Crystal record: VCrMoMn3 (I4/mmm)

VCrMoMn3 was derived from VCr2Mn3 (P4/mmm) by replacing 50% of the Cr by Mo in an ordered pattern.

Method
r2SCAN: meta-GGA DFT (VASP), gave the structure
PBEsol: plane-wave DFT (VASP), relaxed for itself
SevenNet-l3i5: machine-learned potential, relaxed for itself

Computing times, on virtual CPUs of a shared Intel Xeon server
Method | k-points | One run
r2SCAN (VASP) | 8×8×8 | not given
r2SCAN (GPAW) | 8×8×8 | 86 min on 8 CPUs
PBEsol (VASP) | 8×8×8 | not given
TM (VASP) | 8×8×8 | not given
SevenNet-l3i5 | n/a | 1 s on 1 CPU
One run is the wall time to compute the 12-atom cell from scratch, at fixed geometry with those k-points, plus any analysis of its bands, orbitals and charges, which differs between methods.

r2SCAN tends to overstate a metal's moments. The formation energy's elemental references include antiferromagnetic fcc Mn. The density of states is a broadened average over interpolated bands, and can be 20% or more from the value at the Fermi level itself. The spins were started parallel, and another order may lie lower.

Structure
The crystal is tetragonal (I4/mmm). Its primitive cell in fractional coordinates:
a, b, c = 4.262, 4.262, 10.047 Å; α, β, γ = 102.25°, 102.25°, 90°
V 0 0 0
V 0.5 0.5 0
Mo 0.1649 0.1649 0.3297
Mo 0.8351 0.8351 0.6703
Cr 0.6633 0.6633 0.3266
Cr 0.3367 0.3367 0.6734
Mn 0.25 0.75 0.5
Mn 0.75 0.25 0.5
Mn 0.0764 0.5764 0.1528
Mn 0.5764 0.0764 0.1528
Mn 0.4236 0.9236 0.8472
Mn 0.9236 0.4236 0.8472

Stability
At 0 K, SevenNet-l3i5 finds no imaginary vibration in a supercell of 48 atoms. In r2SCAN it is unstable against its elements.

Properties
Property | Method and value
Formation energy (eV/atom) | PBEsol gives −0.038, SevenNet-l3i5 gives −0.168
Spin moment per atom (μB) | PBEsol gives 0.09
Volume per atom (Å³) | PBEsol gives 11.72, SevenNet-l3i5 gives 12.14
Bulk modulus (GPa) | SevenNet-l3i5 gives 238
Density of states within 0.4 eV of E_F (states/eV per atom) | PBEsol gives 1.32